Tetragonal NbV5Si2 from first principles

NbV5Si2 was derived from Nb3Si (Pm-3n) by replacing 83.3% of the Nb by V in an ordered pattern.

How was it computed?
The DFT code relaxed the cell in PBEsol, with the DFT code's soft PAW datasets, plane waves to 420 eV, Gaussian smearing of 0.1 eV. A copy was also relaxed with the hybrid HSE06 and the machine-learned potential MACE-MPA-0.

Computing times, on virtual CPUs of a shared AMD EPYC server
Method | k-points | One run
PBEsol | 7×7×7 | 26 s on 1 CPU
r2SCAN | 7×7×7 | 26 s on 1 CPU
HSE06 | 6×6×6 | 2.5 min on 2 CPUs
MACE-MPA-0 | n/a | under 1 s on 1 CPU
PBEsol+DMFT (w2dynamics) | 10×8×8 | not given
One run is the wall time to compute the 8-atom cell from scratch, at fixed geometry with those k-points, plus any analysis of its bands, orbitals and charges, which differs between methods. DMFT's k-points and times are for primitive cells, which can have fewer atoms, and one run covers its bands and all the iterations of its loop.

HSE06 tends to make a metal's bands too wide and its moments too large, so a GGA is often nearer to measurement. The density of states is a broadened average over interpolated bands, and can be 20% or more from the value at the Fermi level itself.

What does the calculation predict?
Property | PBEsol | HSE06 | MACE-MPA-0
Formation energy (eV/atom) | −0.466 | −0.510 | −0.415
Volume per atom (Å³) | 13.22 | 13.27 | 13.56
Bulk modulus (GPa) | 204 | 211 | 161
Density of states within 0.4 eV of E_F (states/eV per atom) | 1.16 | 0.63 | n/a
Shear modulus (GPa) | 71 | 46 | 83
Debye temperature from elasticity (K) | 475 | 385 | 510

It has no band gap in PBEsol, and the states at the Fermi level are mainly V d. It has none in HSE06 either. Dynamical mean-field theory (PBEsol+DMFT in w2dynamics; U = 3 eV and J = 0.48 eV on Nb d; U = 4.9 eV and J = 0.64 eV on V d) describes the paramagnet at 600 K. Such results depend on U and J. The paramagnet is a Fermi liquid. It has a mass enhancement of 1.3 and no large unscreened d moment.

What is known of its stability?
At 0 K, PBEsol finds no imaginary vibration at the zone centre. Its PBEsol energy of mixing from Nb3Si and V3Si in the Pm-3n structure is +33 meV/atom.

Where are the atoms?
The crystal is tetragonal (P-4m2). Its primitive cell in POSCAR format:
NbV5Si2
1.0
4.7485 0 0
0 4.7485 0
0 0 4.69
Si V Nb
2 5 1
Direct
0 0 0.993
0.5 0.5 0.507
0.2596 0 0.5
0.7404 0 0.5
0.5 0.7596 0
0.5 0.2404 0
0 0.5 0.75
0 0.5 0.25